Relaxed structures: IrAsTe

In IrAsTe, every As atom was replaced by P, Sb or Bi. Each began in the structure of IrAsTe, and the atoms and the lattice relaxed within its symmetry.

IrAsTe (Pca21), relaxed in r2SCAN (our DFT code):
{"group": "Pca2_1", "cell": {"a": 6.204, "b": 6.215, "c": 6.205}, "sites": [["As", "4a", 0.1253, 0.88, 0.1296], ["Ir", "4a", 0.0108, 0.7647, 0.5004], ["Te", "4a", 0.1183, 0.364, 0.3858]]}

IrAsTe (Pca21), relaxed in BEEF-vdW (VASP):
{"group": "Pca2_1", "cell": {"a": 6.276, "b": 6.288, "c": 6.275}, "sites": [["As", "4a", 0.1257, 0.8806, 0.1301], ["Ir", "4a", 0.0111, 0.7651, 0.5001], ["Te", "4a", 0.1186, 0.3643, 0.3855]]}

IrPTe (Pca21), relaxed in r2SCAN (our DFT code):
{"group": "Pca2_1", "cell": {"a": 6.065, "b": 6.101, "c": 6.056}, "sites": [["Ir", "4a", 0.0201, 0.7772, 0.4983], ["P", "4a", 0.122, 0.8815, 0.128], ["Te", "4a", 0.1163, 0.3591, 0.3896]]}

IrPTe (Pca21), relaxed in PBEsol (our DFT code):
{"group": "Pca2_1", "cell": {"a": 6.027, "b": 6.057, "c": 6.016}, "sites": [["Ir", "4a", 0.0209, 0.7772, 0.4977], ["P", "4a", 0.1231, 0.8826, 0.1292], ["Te", "4a", 0.1172, 0.3601, 0.3889]]}

IrPTe (Pca21), relaxed in BEEF-vdW (VASP):
{"group": "Pca2_1", "cell": {"a": 6.116, "b": 6.157, "c": 6.105}, "sites": [["Ir", "4a", 0.0213, 0.7787, 0.4978], ["P", "4a", 0.1218, 0.882, 0.1281], ["Te", "4a", 0.1163, 0.3588, 0.3898]]}

IrSbTe (Pca21), relaxed in r2SCAN (our DFT code):
{"group": "Pca2_1", "cell": {"a": 6.447, "b": 6.456, "c": 6.444}, "sites": [["Ir", "4a", 0.0025, 0.7528, 0.503], ["Sb", "4a", 0.1284, 0.8796, 0.1323], ["Te", "4a", 0.1236, 0.3729, 0.3805]]}

IrSbTe (Pca21), relaxed in BEEF-vdW (VASP):
{"group": "Pca2_1", "cell": {"a": 6.516, "b": 6.525, "c": 6.513}, "sites": [["Ir", "4a", 0.0028, 0.7533, 0.5028], ["Sb", "4a", 0.1288, 0.8802, 0.1328], ["Te", "4a", 0.1239, 0.373, 0.3802]]}

IrBiTe (Pca21), relaxed in PBEsol (our DFT code):
{"group": "Pca2_1", "cell": {"a": 6.521, "b": 6.519, "c": 6.52}, "sites": [["Bi", "4a", 0.1333, 0.8799, 0.1348], ["Ir", "4a", 0.0076, 0.26, 0.0042], ["Te", "4a", 0.1243, 0.3772, 0.3767]]}

IrBiTe (Pca21), relaxed in BEEF-vdW (VASP):
{"group": "Pca2_1", "cell": {"a": 6.658, "b": 6.655, "c": 6.658}, "sites": [["Bi", "4a", 0.1328, 0.8795, 0.1344], ["Ir", "4a", 0.0075, 0.2598, 0.0043], ["Te", "4a", 0.1239, 0.3767, 0.3771]]}

IrPTe (Pca21), held on the lattice of IrAsTe, relaxed in r2SCAN (our DFT code):
{"group": "Pca2_1", "cell": {"a": 6.205, "b": 6.215, "c": 6.205}, "sites": [["Ir", "4a", 0.0202, 0.7792, 0.4988], ["P", "4a", 0.1217, 0.8818, 0.1275], ["Te", "4a", 0.1161, 0.3576, 0.3895]]}

IrPTe (Pca21), held on the lattice of IrAsTe, relaxed in PBEsol (our DFT code):
{"group": "Pca2_1", "cell": {"a": 6.166, "b": 6.174, "c": 6.166}, "sites": [["Ir", "4a", 0.0211, 0.779, 0.4981], ["P", "4a", 0.1229, 0.8827, 0.1289], ["Te", "4a", 0.1171, 0.3587, 0.3887]]}

IrPTe (Pca21), held on the lattice of IrAsTe, relaxed in BEEF-vdW (VASP):
{"group": "Pca2_1", "cell": {"a": 6.276, "b": 6.287, "c": 6.275}, "sites": [["Ir", "4a", 0.0215, 0.7813, 0.4984], ["P", "4a", 0.1215, 0.8823, 0.1275], ["Te", "4a", 0.116, 0.3568, 0.3898]]}
